Crystal record: Ti3CN2 (Cm)

Ti3CN2 was built from W3CN2 (Cm; itself made from WN by substitution) by replacing W by Ti.

How was it computed?
PBEsol: plane-wave DFT, gave the structure
PET-OMat-S: machine-learned potential, relaxed for itself
r2SCAN: meta-GGA DFT, relaxed for itself

Computing times, on virtual CPUs of a shared Intel Xeon (Granite Rapids) server
Method | k-points | One run
PBEsol | 8×8×5 | 1.8 min on 2 CPUs
r2SCAN | 8×8×5 | 99 s on 1 CPU
HSEsol | 5×5×3 | 4.8 min on 2 CPUs
PET-OMat-S | n/a | under 1 s on 1 CPU
One run is the wall time to compute the 12-atom cell from scratch, at fixed geometry with those k-points, plus any analysis of its bands, orbitals and charges, which differs between methods.

The formation energy's elemental references include diamond-cubic C.

Where are the atoms?
data_Ti3CN2
_symmetry_space_group_name_H-M 'Cm'
_symmetry_Int_Tables_number 8
_cell_length_a 5.828
_cell_length_b 5.353
_cell_length_c 7.711
_cell_angle_alpha 90
_cell_angle_beta 100.89
_cell_angle_gamma 90
loop_
_atom_site_label
_atom_site_fract_x
_atom_site_fract_y
_atom_site_fract_z
C1 0.4481 0 0.7827
C2 0.6133 0 0.445
N1 0.7767 0 0.111
N2 0.1076 0 0.4394
N3 0.2778 0 0.1094
N4 0.9422 0 0.7785
Ti1 0.0002 0.2508 0.0007
Ti2 0.3333 0.2505 0.3326
Ti3 0.1669 0.2501 0.667

What does the calculation predict?
Property | PBEsol | PET-OMat-S | r2SCAN
Formation energy (eV/atom) | −1.112 | −1.030 | −1.155
Volume per atom (Å³) | 9.84 | 10.13 | 10.05
Bulk modulus (GPa) | n/a | 233 | n/a

It has no band gap in PBEsol, and the states at the Fermi level are mainly Ti d.

What has been measured?
A sample of this composition has been made, with a cell that fits Fm-3m (Kickinger, 2018).

What is known of its stability?
At 0 K, PET-OMat-S finds no imaginary vibration in a supercell of 48 atoms.